Relaxed structures: MnPtPd2

In MnPtPd2, every Pd atom was replaced by Ni, Cu or Au. Each began in the structure of MnPtPd2, and the atoms and the lattice relaxed within its symmetry.

MnPtPd2 (P4/mmm), spin-polarized, relaxed in PBEsol (VASP):
{"group": "P4/mmm", "cell": {"a": 3.847, "c": 3.866}, "sites": [["Mn", "1a", 0, 0, 0], ["Pd", "2e", 0, 0.5, 0.5], ["Pt", "1c", 0.5, 0.5, 0]]}

MnPtPd2 (P4/mmm), spin-polarized, relaxed in LDA (our DFT code):
{"group": "P4/mmm", "cell": {"a": 3.805, "c": 3.837}, "sites": [["Mn", "1a", 0, 0, 0], ["Pd", "2e", 0, 0.5, 0.5], ["Pt", "1c", 0.5, 0.5, 0]]}

MnPtNi2 (P4/mmm), spin-polarized, relaxed in LDA (our DFT code):
{"group": "P4/mmm", "cell": {"a": 3.61, "c": 3.584}, "sites": [["Mn", "1a", 0, 0, 0], ["Ni", "2e", 0, 0.5, 0.5], ["Pt", "1c", 0.5, 0.5, 0]]}

MnPtCu2 (P4/mmm), spin-polarized, relaxed in LDA (our DFT code):
{"group": "P4/mmm", "cell": {"a": 3.695, "c": 3.649}, "sites": [["Cu", "2e", 0, 0.5, 0.5], ["Mn", "1a", 0, 0, 0], ["Pt", "1c", 0.5, 0.5, 0]]}

MnPtAu2 (P4/mmm), spin-polarized, not the ground state, relaxed in LDA (our DFT code):
{"group": "P4/mmm", "cell": {"a": 3.935, "c": 3.961}, "sites": [["Au", "2e", 0, 0.5, 0.5], ["Mn", "1a", 0, 0, 0], ["Pt", "1c", 0.5, 0.5, 0]]}

MnPtAu2 (P4/mmm), spin-polarized, not the ground state, relaxed in r2SCAN (our DFT code):
{"group": "P4/mmm", "cell": {"a": 4.011, "c": 4.04}, "sites": [["Au", "2e", 0, 0.5, 0.5], ["Mn", "1a", 0, 0, 0], ["Pt", "1c", 0.5, 0.5, 0]]}

MnPtNi2 (P4/mmm), held on the lattice of MnPtPd2, spin-polarized, relaxed in PBEsol (VASP) (doubtful):
{"group": "P4/mmm", "cell": {"a": 3.847, "c": 3.866}, "sites": [["Mn", "1a", 0, 0, 0], ["Ni", "2e", 0, 0.5, 0.5], ["Pt", "1c", 0.5, 0.5, 0]]}

MnPtNi2 (P4/mmm), held on the lattice of MnPtPd2, spin-polarized, relaxed in LDA (our DFT code) (doubtful):
{"group": "P4/mmm", "cell": {"a": 3.805, "c": 3.837}, "sites": [["Mn", "1a", 0, 0, 0], ["Ni", "2e", 0, 0.5, 0.5], ["Pt", "1c", 0.5, 0.5, 0]]}

MnPtNi2 (P4/mmm), held on the lattice of MnPtPd2, spin-polarized, relaxed in r2SCAN (our DFT code) (doubtful):
{"group": "P4/mmm", "cell": {"a": 3.905, "c": 3.902}, "sites": [["Mn", "1a", 0, 0, 0], ["Ni", "2e", 0, 0.5, 0.5], ["Pt", "1c", 0.5, 0.5, 0]]}
